Trigonal BaSr2Ti2SnO9 from first principles

BaSr2Ti2SnO9 was derived from BaSr2Ti3O9 (P-3m1; itself made from SrTiO3 by substitution) by replacing 33.3% of the Ti by Sn in an ordered pattern.

We optimised the atoms and lattice with plane-wave PBE in VASP, keeping the symmetry. We then ran the hybrid HSE06 (VASP) on the result. For comparison we relaxed it with the machine-learned potential MACE-MPA-0.

Computing times, on virtual CPUs of a shared server
Method | k-points | One run
PBE (VASP) | 5×5×4 | 3.2 min on 1 CPU
r2SCAN (VASP) | 5×5×4 | 2.6 min on 4 CPUs
HSE06 (VASP) | 3×3×2 | 6.1 min on 8 CPUs
MACE-MPA-0 | n/a | under 1 s on 1 CPU
One run is the wall time to compute the 15-atom cell from scratch, at fixed geometry with those k-points, plus any analysis of its bands, orbitals and charges, which differs between methods.

A static permittivity above about 25 can be sensitive to the pseudopotentials for Ba and Ti. Programs then differ by 10 to 40%, and two that agree can share an error.

The crystal is trigonal (P3m1). Its primitive cell in POSCAR format:
BaSr2Ti2SnO9
1.0
5.6862 0 0
-2.8431 4.9244 0
0 0 6.9809
O Sn Ti Sr Ba
9 1 2 2 1
Direct
0.1642 0.3284 0.3426
0.5036 0.4964 0.9918
0.9928 0.4964 0.9918
0.8321 0.6642 0.6632
0.1642 0.8358 0.3426
0.6716 0.8358 0.3426
0.5036 0.0072 0.9918
0.8321 0.1679 0.6632
0.3358 0.1679 0.6632
0.3333 0.6667 0.1667
0 0 0.5043
0.6667 0.3333 0.8293
0.6667 0.3333 0.3452
0.3333 0.6667 0.6642
0 0 0.9974

Band gap (eV): PBE gives 2.45, HSE06 gives 3.98
Formation energy (eV/atom): PBE gives −2.826, MACE-MPA-0 gives −2.954
Volume per atom (Å³): PBE gives 13.03, MACE-MPA-0 gives 13.00
Mean static permittivity: PBE gives 367.4
Bulk modulus (GPa): PBE gives 156, MACE-MPA-0 gives 159
Harmonic-mean electron mass (m_e): PBE gives 1.262

In PBE the gap is indirect; the valence edge is mainly O p; the conduction edge is mainly Ti d.

At 0 K, PBE finds no imaginary vibration at the zone centre.